Computed properties of YInSc2Al2N6 (Cm)

This crystal was modelled from YScAlN3 (C2/m; itself made from ScN by substitution) by replacing 50% of the Y by In in an ordered pattern.

How was it computed?
Our DFT code relaxed the cell in HSE06, with our DFT code's soft PAW datasets, plane waves to 420 eV, Gaussian smearing of 0.02 eV, and energies, forces and stresses corrected to twice the k-points along each axis by r2SCAN's change. A copy was also relaxed with r2SCAN (our DFT code) and r2SCAN+SOC (our DFT code).

Computing times, on virtual CPUs of a shared Intel Xeon server
Method | k-points | One run
HSE06 (our DFT code) | 5×5×2 | 2.9 min on 1 CPU
r2SCAN (our DFT code) | 8×8×3 | 4.2 min on 1 CPU
SCAN+rVV10 (VASP) | 8×8×3 | not given
r2SCAN+SOC (our DFT code) | 8×8×3 | 4.2 min on 4 CPUs
RS-DDH (our DFT code) | 5×5×2 | 4 min on 1 CPU
One run is the wall time to compute the 12-atom cell from scratch, at fixed geometry with those k-points, plus any analysis of its bands, orbitals and charges, which differs between methods. One run of RS-DDH (our DFT code) leaves out the run for its permittivity. Semilocal runs correct the energies, forces and stresses of HSE06 (our DFT code) for a coarse k-mesh, and a single run's time leaves them out.

The HSE06 k-mesh is coarse, which can put its gap about 0.05 eV off.

Where are the atoms?
data_YInSc2Al2N6
_symmetry_space_group_name_H-M 'Cm'
_symmetry_Int_Tables_number 8
_cell_length_a 10.422
_cell_length_b 3.161
_cell_length_c 8.9
_cell_angle_alpha 90
_cell_angle_beta 115.24
_cell_angle_gamma 90
loop_
_atom_site_label
_atom_site_fract_x
_atom_site_fract_y
_atom_site_fract_z
N1 0.1582 0 0.5898
N2 0.8287 0 0.9298
N3 0.1758 0 0.0764
N4 0.4859 0 0.2398
N5 0.8348 0 0.3992
N6 0.5179 0 0.7642
Al1 0.1659 0 0.8435
Al2 0.8291 0 0.1564
Sc1 0.5037 0 0.0081
Sc2 0.4984 0 0.4912
In1 0.1657 0 0.3278
Y1 0.8358 0 0.6738

What is known of its stability?
At 0 K, HSE06 finds no imaginary vibration at the zone centre.

What does the calculation predict?
Property | HSE06 | r2SCAN | r2SCAN+SOC
Band gap (eV) | 2.20 | 1.52 | 1.52
Formation energy (eV/atom) | −1.246 | −1.367 | −1.366
Volume per atom (Å³) | 11.05 | 11.14 | 11.14
Harmonic-mean electron mass (m_e) | n/a | 0.458 | n/a
Harmonic-mean hole mass (m_e) | n/a | 0.59 | n/a

In HSE06 the gap is indirect.